Relaxed structures: MgLa2GeO6

In MgLa2GeO6, one La atom in 6 was replaced by Sr, Zr or Ba. All runs used one cell of 30 atoms, in which the atoms and the lattice relaxed.

MgLa2GeO6 (R-3), relaxed in r2SCAN+D3(BJ) (our DFT code):
{"group": "R-3", "cell": {"a": 5.501, "c": 13.286}, "sites": [["Ge", "3a", 0, 0, 0], ["La", "6c", 0, 0, 0.2495], ["Mg", "3b", 0, 0, 0.5], ["O", "18f", 0.0143, 0.5639, 0.7477]]}

MgLa2GeO6 (R-3), relaxed in HSEsol (our DFT code):
{"group": "R-3", "cell": {"a": 5.471, "c": 13.179}, "sites": [["Ge", "3a", 0, 0, 0], ["La", "6c", 0, 0, 0.2493], ["Mg", "3b", 0, 0, 0.5], ["O", "18f", 0.015, 0.5663, 0.7477]]}

Sr substituting for La in MgLa2GeO6 (R-3), 1 in 6, relaxed in r2SCAN (our DFT code):
30
Lattice="2.7613 -4.7827 0 2.7613 4.7827 0 0 0 13.3379" pbc="T T T"
O 2.986 0.066 0.015
O 1.326 2.164 0.015
O 3.972 2.552 0.015
Ge 2.761 1.594 1.085
La 2.761 -1.594 2.15
O 1.61 0.582 2.203
O 4.213 1.103 2.203
O 2.461 3.097 2.203
Mg 0 0 3.294
La 2.761 1.594 4.388
O 3.071 -3.121 4.454
O 1.284 -1.1 4.454
O 3.928 -0.562 4.454
Ge 2.761 -1.594 5.523
O 1.6 -2.63 6.603
O 4.239 -2.082 6.603
O 2.445 -0.07 6.603
La 0 0 6.645
Mg 2.761 1.594 7.748
La 2.761 -1.594 8.87
O 4.05 0.488 8.873
O 1.159 1.032 8.873
O 3.075 3.263 8.873
Ge 0 0 9.97
O 2.451 -3.237 11.004
O 4.339 -1.042 11.004
O 1.494 -0.504 11.004
La 2.761 1.594 11.141
Mg 2.761 -1.594 12.2
Sr 0 0 13.303

Sr substituting for La in MgLa2GeO6 (R-3), 1 in 6, relaxed in PBEsol (our DFT code):
30
Lattice="2.7584 -4.7777 0 2.7584 4.7777 0 0 0 13.2565" pbc="T T T"
O 3.013 0.064 0.01
O 1.307 2.136 0.01
O 3.955 2.578 0.01
Ge 2.758 1.593 1.078
La 2.758 -1.593 2.136
O 1.627 0.553 2.201
O 4.225 1.133 2.201
O 2.424 3.093 2.201
Mg 0 0 3.275
O 3.096 -3.12 4.424
O 1.267 -1.121 4.424
O 3.913 -0.537 4.424
La 2.758 1.593 4.353
Ge 2.758 -1.593 5.49
O 1.611 -2.652 6.569
O 4.249 -2.056 6.569
O 2.415 -0.069 6.569
La 0 0 6.607
Mg 2.758 1.593 7.7
La 2.758 -1.593 8.814
O 4.031 0.463 8.81
O 1.144 1.055 8.81
O 3.1 3.26 8.81
Ge 0 0 9.907
O 2.419 -3.229 10.936
O 4.345 -1.068 10.936
O 1.511 -0.481 10.936
La 2.758 1.593 11.081
Mg 2.758 -1.593 12.125
Sr 0 0 13.222

Sr substituting for La in MgLa2GeO6 (R-3), 1 in 6, relaxed in r2SCAN+D3(BJ) (our DFT code):
30
Lattice="2.7512 -4.7652 0 2.7512 4.7652 0 0 0 13.2923" pbc="T T T"
O 2.969 0.064 0.013
O 1.322 2.162 0.013
O 3.962 2.54 0.013
Ge 2.751 1.588 1.081
La 2.751 -1.588 2.144
O 1.598 0.586 2.195
O 4.196 1.091 2.195
O 2.459 3.089 2.195
Mg 0 0 3.283
O 3.054 -3.111 4.437
O 1.281 -1.089 4.437
O 3.919 -0.565 4.437
La 2.751 1.588 4.376
Ge 2.751 -1.588 5.504
O 1.588 -2.616 6.581
O 4.222 -2.082 6.581
O 2.443 -0.068 6.581
La 0 0 6.622
Mg 2.751 1.588 7.722
La 2.751 -1.588 8.84
O 4.036 0.493 8.843
O 1.16 1.023 8.843
O 3.057 3.249 8.843
Ge 0 0 9.937
O 2.448 -3.223 10.969
O 4.318 -1.034 10.969
O 1.487 -0.509 10.969
La 2.751 1.588 11.099
Mg 2.751 -1.588 12.157
Sr 0 0 13.257

Zr substituting for La in MgLa2GeO6 (R-3), 1 in 6, spin-polarized, relaxed in r2SCAN (our DFT code):
30
Lattice="2.7518 -4.7662 0 2.7518 4.7662 0 0 0 13.3183" pbc="T T T"
Ge 2.752 1.589 1.093
La 2.752 -1.589 2.168
O 1.672 0.518 2.199
O 4.219 1.189 2.199
O 2.364 3.059 2.199
Mg 0 0 3.212
La 2.752 1.589 4.35
O 3.055 -3.123 4.459
O 1.271 -1.084 4.459
O 3.929 -0.559 4.459
Ge 2.752 -1.589 5.512
La 0 0 6.546
O 1.601 -2.614 6.628
O 4.215 -2.073 6.628
O 2.439 -0.079 6.628
Mg 2.752 1.589 7.74
La 2.752 -1.589 8.783
O 4.023 0.49 8.917
O 1.165 1.038 8.917
O 3.068 3.239 8.917
Ge 0 0 9.928
O 2.434 -3.286 11.121
O 4.381 -1.016 11.121
O 1.441 -0.465 11.121
La 2.752 1.589 11.119
Mg 2.752 -1.589 12.239
Zr 0 0 12.895
O 3.334 0.118 13.298
O 1.187 1.82 13.298
O 3.735 2.828 13.298

Zr substituting for La in MgLa2GeO6 (R-3), 1 in 6, spin-polarized, relaxed in r2SCAN+D3(BJ) (our DFT code):
30
Lattice="2.7418 -4.7489 0 2.7418 4.7489 0 0 0 13.2598" pbc="T T T"
Ge 2.742 1.583 1.084
La 2.742 -1.583 2.156
O 1.656 0.52 2.183
O 4.205 1.175 2.183
O 2.364 3.055 2.183
Mg 0 0 3.201
La 2.742 1.583 4.335
O 3.039 -3.114 4.436
O 1.268 -1.075 4.436
O 3.919 -0.561 4.436
Ge 2.742 -1.583 5.487
La 0 0 6.526
O 1.589 -2.6 6.599
O 4.199 -2.073 6.599
O 2.437 -0.076 6.599
Mg 2.742 1.583 7.707
La 2.742 -1.583 8.752
O 4.01 0.495 8.877
O 1.165 1.028 8.877
O 3.05 3.225 8.877
Ge 0 0 9.889
O 2.431 -3.271 11.073
O 4.359 -1.008 11.073
O 1.435 -0.469 11.073
La 2.742 1.583 11.068
Mg 2.742 -1.583 12.184
Zr 0 0 12.857
O 3.312 0.113 13.237
O 1.184 1.824 13.237
O 3.729 2.812 13.237

Zr substituting for La in MgLa2GeO6 (R-3), 1 in 6, spin-polarized, relaxed in HSE06 (VASP):
30
Lattice="2.7483 -4.7601 0 2.7483 4.7601 0 0 0 13.2989" pbc="T T T"
Ge 2.748 1.587 1.093
La 2.748 -1.587 2.167
O 1.685 0.507 2.208
O 4.215 1.206 2.208
O 2.344 3.048 2.208
Mg 0 0 3.204
La 2.748 1.587 4.328
O 3.069 -3.118 4.458
O 1.262 -1.099 4.458
O 3.914 -0.544 4.458
Ge 2.748 -1.587 5.505
La 0 0 6.525
O 1.614 -2.626 6.623
O 4.215 -2.049 6.623
O 2.415 -0.085 6.623
Mg 2.748 1.587 7.727
La 2.748 -1.587 8.754
O 4.008 0.469 8.904
O 1.151 1.055 8.904
O 3.086 3.236 8.904
Ge 0 0 9.905
O 2.407 -3.282 11.096
O 4.387 -1.035 11.096
O 1.451 -0.444 11.096
La 2.748 1.587 11.108
Mg 2.748 -1.587 12.224
Zr 0 0 12.855
O 3.325 0.117 13.288
O 1.187 1.822 13.288
O 3.733 2.821 13.288

Ba substituting for La in MgLa2GeO6 (R-3), 1 in 6, spin-polarized, relaxed in r2SCAN (our DFT code):
30
Lattice="2.771 -4.7996 0 2.771 4.7996 0 0 0 13.4289" pbc="T T T"
O 2.892 0.069 0.026
O 1.385 2.26 0.026
O 4.036 2.47 0.026
Ge 2.771 1.6 1.134
La 2.771 -1.6 2.238
O 1.621 0.599 2.258
O 4.212 1.104 2.258
O 2.48 3.096 2.258
Mg 0 0 3.346
La 2.771 1.6 4.441
O 3.086 -3.124 4.49
O 1.293 -1.11 4.49
O 3.934 -0.565 4.49
Ge 2.771 -1.6 5.571
O 1.612 -2.646 6.644
O 4.257 -2.081 6.644
O 2.445 -0.073 6.644
La 0 0 6.692
Mg 2.771 1.6 7.785
La 2.771 -1.6 8.911
O 4.061 0.488 8.917
O 1.163 1.038 8.917
O 3.089 3.273 8.917
Ge 0 0 10.006
O 2.449 -3.238 11.035
O 4.35 -1.06 11.035
O 1.514 -0.502 11.035
La 2.771 1.6 11.146
Mg 2.771 -1.6 12.255
Ba 0 0 13.399

Ba substituting for La in MgLa2GeO6 (R-3), 1 in 6, spin-polarized, relaxed in PBEsol (our DFT code):
30
Lattice="2.7655 -4.79 0 2.7655 4.79 0 0 0 13.3445" pbc="T T T"
O 2.904 0.063 0.02
O 1.368 2.244 0.02
O 4.024 2.483 0.02
Ge 2.766 1.597 1.122
La 2.766 -1.597 2.213
O 1.633 0.571 2.254
O 4.22 1.129 2.254
O 2.444 3.09 2.254
Mg 0 0 3.325
La 2.766 1.597 4.403
O 3.104 -3.122 4.459
O 1.276 -1.128 4.459
O 3.917 -0.541 4.459
Ge 2.766 -1.597 5.535
O 1.619 -2.663 6.609
O 4.262 -2.057 6.609
O 2.416 -0.071 6.609
La 0 0 6.654
Mg 2.766 1.597 7.737
La 2.766 -1.597 8.856
O 4.041 0.466 8.853
O 1.148 1.058 8.853
O 3.107 3.267 8.853
Ge 0 0 9.944
O 2.422 -3.225 10.965
O 4.348 -1.08 10.965
O 1.527 -0.485 10.965
La 2.766 1.597 11.095
Mg 2.766 -1.597 12.181
Ba 0 0 13.318

Ba substituting for La in MgLa2GeO6 (R-3), 1 in 6, spin-polarized, relaxed in r2SCAN+D3(BJ) (our DFT code):
30
Lattice="2.7601 -4.7806 0 2.7601 4.7806 0 0 0 13.3824" pbc="T T T"
O 2.876 0.065 0.025
O 1.378 2.257 0.025
O 4.026 2.459 0.025
Ge 2.76 1.594 1.128
La 2.76 -1.594 2.226
O 1.608 0.603 2.25
O 4.194 1.091 2.25
O 2.478 3.087 2.25
Mg 0 0 3.334
La 2.76 1.594 4.428
O 3.065 -3.115 4.474
O 1.29 -1.097 4.474
O 3.926 -0.569 4.474
Ge 2.76 -1.594 5.551
O 1.598 -2.629 6.622
O 4.238 -2.082 6.622
O 2.444 -0.069 6.622
La 0 0 6.668
Mg 2.76 1.594 7.759
La 2.76 -1.594 8.881
O 4.047 0.495 8.886
O 1.165 1.028 8.886
O 3.068 3.258 8.886
Ge 0 0 9.973
O 2.45 -3.221 10.998
O 4.325 -1.049 10.998
O 1.506 -0.511 10.998
La 2.76 1.594 11.107
Mg 2.76 -1.594 12.213
Ba 0 0 13.352

Ba substituting for La in MgLa2GeO6 (R-3), 1 in 6, spin-polarized, relaxed in HSE06 (VASP):
30
Lattice="2.76 -4.7805 0 2.76 4.7805 0 0 0 13.4629" pbc="T T T"
O 2.873 0.078 0.02
O 1.391 2.253 0.02
O 4.016 2.449 0.02
Ge 2.76 1.594 1.18
La 2.76 -1.594 2.323
O 1.623 0.58 2.268
O 4.206 1.115 2.268
O 2.451 3.085 2.268
Mg 0 0 3.36
O 3.089 -3.107 4.503
O 1.285 -1.121 4.503
O 3.906 -0.552 4.503
La 2.76 1.594 4.472
Ge 2.76 -1.594 5.595
O 1.613 -2.648 6.66
O 4.247 -2.06 6.66
O 2.421 -0.073 6.66
La 0 0 6.72
Mg 2.76 1.594 7.797
La 2.76 -1.594 8.927
O 4.038 0.477 8.939
O 1.154 1.045 8.939
O 3.088 3.258 8.939
Ge 0 0 10.028
O 2.425 -3.224 11.052
O 4.339 -1.068 11.052
O 1.516 -0.489 11.052
La 2.76 1.594 11.105
Mg 2.76 -1.594 12.253
Ba 0 0 13.427
